Relaxed structures: MnNi6Zn

In MnNi6Zn, every Zn atom was replaced by Cd, In or Hg. Each began in the structure of MnNi6Zn, and the atoms and the lattice relaxed within its symmetry.

MnNi6Zn (P4/mmm), spin-polarized, relaxed in LDA (Quantum ESPRESSO):
{"group": "P4/mmm", "cell": {"a": 4.906, "c": 3.443}, "sites": [["Mn", "1a", 0, 0, 0], ["Ni", "2f", 0, 0.5, 0], ["Ni", "4k", 0.2464, 0.2464, 0.5], ["Zn", "1c", 0.5, 0.5, 0]]}

MnNi6Hg (P4/mmm), spin-polarized, relaxed in LDA (Quantum ESPRESSO):
{"group": "P4/mmm", "cell": {"a": 5.108, "c": 3.444}, "sites": [["Hg", "1c", 0.5, 0.5, 0], ["Mn", "1a", 0, 0, 0], ["Ni", "2f", 0, 0.5, 0], ["Ni", "4k", 0.2345, 0.2345, 0.5]]}

MnNi6Hg (P4/mmm), spin-polarized, relaxed in r2SCAN (VASP):
{"group": "P4/mmm", "cell": {"a": 5.196, "c": 3.574}, "sites": [["Hg", "1c", 0.5, 0.5, 0], ["Mn", "1a", 0, 0, 0], ["Ni", "2f", 0, 0.5, 0], ["Ni", "4k", 0.2383, 0.2383, 0.5]]}

MnNi6Cd (P4/mmm), held on the lattice of MnNi6Zn, spin-polarized, relaxed in PBEsol (VASP):
{"group": "P4/mmm", "cell": {"a": 4.976, "c": 3.495}, "sites": [["Cd", "1c", 0.5, 0.5, 0], ["Mn", "1a", 0, 0, 0], ["Ni", "2f", 0, 0.5, 0], ["Ni", "4k", 0.2387, 0.2387, 0.5]]}
